Relaxed structures: MoSn2S4Se2

In MoSn2S4Se2, every Sn atom was replaced by Ti, W or Pb. Each began in the structure of MoSn2S4Se2, and the atoms and the lattice relaxed within its symmetry.

MoSn2S4Se2 (P-3m1), unstable to distortion according to a learned potential, relaxed in rev-vdW-DF2 (VASP):
{"group": "P-3m1", "cell": {"a": 3.61, "c": 17.647}, "sites": [["Mo", "1b", 0, 0, 0.5], ["S", "2d", "1/3", "2/3", 0.269], ["S", "2d", "1/3", "2/3", 0.5775], ["Se", "2d", "1/3", "2/3", 0.912], ["Sn", "2c", 0, 0, 0.1831]]}

MoTi2S4Se2 (P-3m1), unstable to distortion according to a learned potential, relaxed in rev-vdW-DF2 (VASP):
{"group": "P-3m1", "cell": {"a": 3.367, "c": 17.545}, "sites": [["Mo", "1b", 0, 0, 0.5], ["S", "2d", "1/3", "2/3", 0.2596], ["S", "2d", "1/3", "2/3", 0.5849], ["Se", "2d", "1/3", "2/3", 0.9139], ["Ti", "2c", 0, 0, 0.18]]}

MoW2S4Se2 (P-3m1), unstable to distortion according to a learned potential, relaxed in rev-vdW-DF2 (VASP):
{"group": "P-3m1", "cell": {"a": 3.22, "c": 18.703}, "sites": [["Mo", "1b", 0, 0, 0.5], ["S", "2d", "1/3", "2/3", 0.2657], ["S", "2d", "1/3", "2/3", 0.5837], ["Se", "2d", "1/3", "2/3", 0.9121], ["W", "2c", 0, 0, 0.1829]]}

MoPb2S4Se2 (P-3m1), unstable to distortion according to a learned potential, relaxed in rev-vdW-DF2 (VASP) (doubtful: it relaxed to a cell whose proportions differ from the given one's by over 8%):
{"group": "P-3m1", "cell": {"a": 3.556, "c": 18.543}, "sites": [["Mo", "1b", 0, 0, 0.5], ["Pb", "2c", 0, 0, 0.1925], ["S", "2d", "1/3", "2/3", 0.2822], ["S", "2d", "1/3", "2/3", 0.5753], ["Se", "2d", "1/3", "2/3", 0.9487]]}

MoTi2S4Se2 (P-3m1), held on the lattice of MoSn2S4Se2, relaxed in r2SCAN+rVV10 (VASP):
{"group": "P-3m1", "cell": {"a": 3.6, "c": 17.911}, "sites": [["Mo", "1b", 0, 0, 0.5], ["S", "2d", "1/3", "2/3", 0.2522], ["S", "2d", "1/3", "2/3", 0.5765], ["Se", "2d", "1/3", "2/3", 0.9062], ["Ti", "2c", 0, 0, 0.1805]]}

MoTi2S4Se2 (P-3m1), held on the lattice of MoSn2S4Se2, relaxed in rev-vdW-DF2 (VASP):
{"group": "P-3m1", "cell": {"a": 3.61, "c": 17.644}, "sites": [["Mo", "1b", 0, 0, 0.5], ["S", "2d", "1/3", "2/3", 0.2534], ["S", "2d", "1/3", "2/3", 0.5779], ["Se", "2d", "1/3", "2/3", 0.9083], ["Ti", "2c", 0, 0, 0.181]]}
